Crystal record: TaNb3Pd4 (I4/mmm)

TaNb3Pd4 was built from NbPd (P4/mmm) by replacing 25% of the Nb by Ta in an ordered pattern.

Method
Structure relaxed by r2SCAN in a DFT program. Relaxed separately: the hybrid HSE06, PBEsol and the machine-learned potential SevenNet-0.

Computing times, on virtual CPUs of a shared Intel Xeon server
Method | k-points | One run
r2SCAN | 8×8×8 | 2.1 min on 1 CPU
PBEsol | 8×8×8 | 77 s on 1 CPU
r2SCAN+D3(BJ)-ATM+SOC | 8×8×8 | 3.4 min on 2 CPUs
HSE06 | 7×7×7 | 99 s on 8 CPUs
SevenNet-0 | n/a | under 1 s on 1 CPU
One run is the wall time to compute the 8-atom cell from scratch, at fixed geometry with those k-points, plus any analysis of its bands, orbitals and charges, which differs between methods.

HSE06 tends to make a metal's bands too wide and its moments too large, so a GGA is often nearer to measurement. The density of states is a broadened average over interpolated bands, and can be 20% or more from the value at the Fermi level itself.

Structure
data_TaNb3Pd4
_symmetry_space_group_name_H-M 'I4/mmm'
_symmetry_Int_Tables_number 139
_cell_length_a 5.598
_cell_length_b 5.598
_cell_length_c 8.214
_cell_angle_alpha 90
_cell_angle_beta 90
_cell_angle_gamma 90
loop_
_atom_site_label
_atom_site_fract_x
_atom_site_fract_y
_atom_site_fract_z
Ta1 0 0 0
Nb1 0 0.5 0
Nb2 0 0 0.5
Pd1 0.25 0.25 0.25

Properties
Property | r2SCAN | HSE06 | PBEsol | SevenNet-0
Formation energy (eV/atom) | −0.304 | −0.370 | −0.336 | −0.249
Volume per atom (Å³) | 16.09 | 15.94 | 15.75 | 16.56
Bulk modulus (GPa) | n/a | n/a | 218 | 198
Density of states within 0.4 eV of E_F (states/eV per atom) | 0.72 | 0.57 | 0.74 | n/a

It has no band gap in r2SCAN, and the states at the Fermi level are mainly Nb d and Pd d. It has none in HSE06 either.

Stability
At 0 K, r2SCAN finds no imaginary vibration at the zone centre.